Relaxed structures: Y2Co4SiGe

In Y2Co4SiGe, the spins of the Co atoms were started parallel, alternating in sign from one plane of Co to the next, or absent. Indices refer to the conventional cell of the ordered crystal (Amm2). The atoms, the lattice and the sizes of the moments relaxed in each state.

Y2Co4SiGe (Amm2), spins ferromagnetic, relaxed in PBEsol:
{"group": "Amm2", "cell": {"a": 3.807, "b": 3.885, "c": 16.478}, "sites": [["Co", "2a", 0, 0, 0.2458], ["Co", "2a", 0, 0, 0.5352], ["Co", "2b", 0.5, 0, 0.4693], ["Co", "2b", 0.5, 0, 0.7475], ["Ge", "2b", 0.5, 0, 0.3259], ["Si", "2a", 0, 0, 0.675], ["Y", "2a", 0, 0, 0.9013], ["Y", "2b", 0.5, 0, 0.1001]]}

Y2Co4SiGe (Amm2), spins ferromagnetic, relaxed in r2SCAN (doubtful):
{"group": "Amm2", "cell": {"a": 3.843, "b": 3.91, "c": 16.773}, "sites": [["Co", "2a", 0, 0, 0.2459], ["Co", "2a", 0, 0, 0.5352], ["Co", "2b", 0.5, 0, 0.469], ["Co", "2b", 0.5, 0, 0.7474], ["Ge", "2b", 0.5, 0, 0.324], ["Si", "2a", 0, 0, 0.677], ["Y", "2a", 0, 0, 0.9002], ["Y", "2b", 0.5, 0, 0.1014]]}

Y2Co4SiGe (Amm2), spins alternating (010) planes, relaxed in PBEsol:
{"group": "Amm2", "cell": {"a": 3.81, "b": 3.885, "c": 16.469}, "sites": [["Co", "2a", 0, 0, 0.2525], ["Co", "2a", 0, 0, 0.5305], ["Co", "2b", 0.5, 0, 0.465], ["Co", "2b", 0.5, 0, 0.7542], ["Ge", "2a", 0, 0, 0.6741], ["Si", "2b", 0.5, 0, 0.325], ["Y", "2a", 0, 0, 0.8998], ["Y", "2b", 0.5, 0, 0.0988]]}

Y2Co4SiGe (Amm2), spins alternating (010) planes, relaxed in r2SCAN:
{"group": "Amm2", "cell": {"a": 3.843, "b": 3.906, "c": 16.77}, "sites": [["Co", "2a", 0, 0, 0.2525], ["Co", "2a", 0, 0, 0.5308], ["Co", "2b", 0.5, 0, 0.465], ["Co", "2b", 0.5, 0, 0.7542], ["Ge", "2a", 0, 0, 0.6758], ["Si", "2b", 0.5, 0, 0.3232], ["Y", "2a", 0, 0, 0.8987], ["Y", "2b", 0.5, 0, 0.0998]]}

Y2Co4SiGe (Amm2), spins alternating (100) planes, relaxed in PBEsol:
{"group": "Amm2", "cell": {"a": 3.807, "b": 3.885, "c": 16.479}, "sites": [["Co", "2a", 0, 0, 0.2525], ["Co", "2a", 0, 0, 0.5306], ["Co", "2b", 0.5, 0, 0.4649], ["Co", "2b", 0.5, 0, 0.7542], ["Ge", "2a", 0, 0, 0.6741], ["Si", "2b", 0.5, 0, 0.325], ["Y", "2a", 0, 0, 0.8999], ["Y", "2b", 0.5, 0, 0.0988]]}

Y2Co4SiGe (Amm2), no spin, relaxed in PBEsol:
{"group": "Amm2", "cell": {"a": 3.804, "b": 3.884, "c": 16.483}, "sites": [["Co", "2a", 0, 0, 0.2458], ["Co", "2a", 0, 0, 0.5354], ["Co", "2b", 0.5, 0, 0.469], ["Co", "2b", 0.5, 0, 0.7475], ["Ge", "2b", 0.5, 0, 0.3259], ["Si", "2a", 0, 0, 0.675], ["Y", "2a", 0, 0, 0.9017], ["Y", "2b", 0.5, 0, 0.0997]]}

Y2Co4SiGe (Amm2), no spin, relaxed in r2SCAN:
{"group": "Amm2", "cell": {"a": 3.826, "b": 3.92, "c": 16.55}, "sites": [["Co", "2a", 0, 0, 0.2458], ["Co", "2a", 0, 0, 0.5351], ["Co", "2b", 0.5, 0, 0.4694], ["Co", "2b", 0.5, 0, 0.7475], ["Ge", "2b", 0.5, 0, 0.3253], ["Si", "2a", 0, 0, 0.6756], ["Y", "2a", 0, 0, 0.9013], ["Y", "2b", 0.5, 0, 0.1001]]}
